Computed properties of Cu3Rh4Ge2 (P-3m1)

This crystal was derived from Fe3Co4Ge2 (P-3m1) by replacing Fe by Cu, then replacing Co by Rh.

r2SCAN: meta-GGA DFT (our DFT code), gave the structure
HSE06: hybrid DFT (our DFT code), relaxed for itself
PBEsol: plane-wave DFT (our DFT code), relaxed for itself
MACE-MPA-0: machine-learned potential, relaxed for itself

Computing times, on virtual CPUs of a shared Intel Xeon server
Method | k-points | One run
r2SCAN (our DFT code) | 9×9×4 | 84 s on 1 CPU
PBEsol (our DFT code) | 9×9×4 | 40 s on 1 CPU
MS0 (VASP) | 9×9×4 | not given
r2SCAN+rVV10 (our DFT code) | 9×9×4 | 59 s on 1 CPU
HSE06 (our DFT code) | 9×9×4 | 87 s on 8 CPUs
MACE-MPA-0 | n/a | 1.1 s on 1 CPU
One run is the wall time to compute the 9-atom cell from scratch, at fixed geometry with those k-points, plus any analysis of its bands, orbitals and charges, which differs between methods.

HSE06 tends to make a metal's bands too wide and its moments too large, so a GGA is often nearer to measurement. The density of states is a broadened average over interpolated bands, and can be 20% or more from the value at the Fermi level itself.

{"space_group": "P-3m1 (No. 164)", "abc_angstrom": [4.137, 4.137, 7.908], "angles": [90, 90, 120], "sites": [["Cu", "1a", 0, 0, 0], ["Cu", "2d", 0.3333, 0.6667, 0.4747], ["Rh", "2c", 0, 0, 0.3236], ["Rh", "2d", 0.3333, 0.6667, 0.1113], ["Ge", "2d", 0.6667, 0.3333, 0.2143]]}

At 0 K, r2SCAN finds no imaginary vibration at the zone centre.

Property | r2SCAN | HSE06 | PBEsol | MACE-MPA-0
Formation energy (eV/atom) | −0.280 | −0.403 | −0.291 | −0.290
Volume per atom (Å³) | 13.02 | 13.01 | 12.86 | 13.44
Bulk modulus (GPa) | n/a | n/a | 216 | 185
Density of states at E_F (states/eV per atom) | 0.68 | 0.54 | 0.70 | n/a
Shear modulus (GPa) | n/a | n/a | 73 | 60
Debye temperature from elasticity (K) | n/a | n/a | 373 | 341
Highest phonon at Γ (cm⁻¹) | 250 | n/a | 254 | 220

It has no band gap in r2SCAN, and the states at the Fermi level are mainly Rh d. It has none in HSE06 either.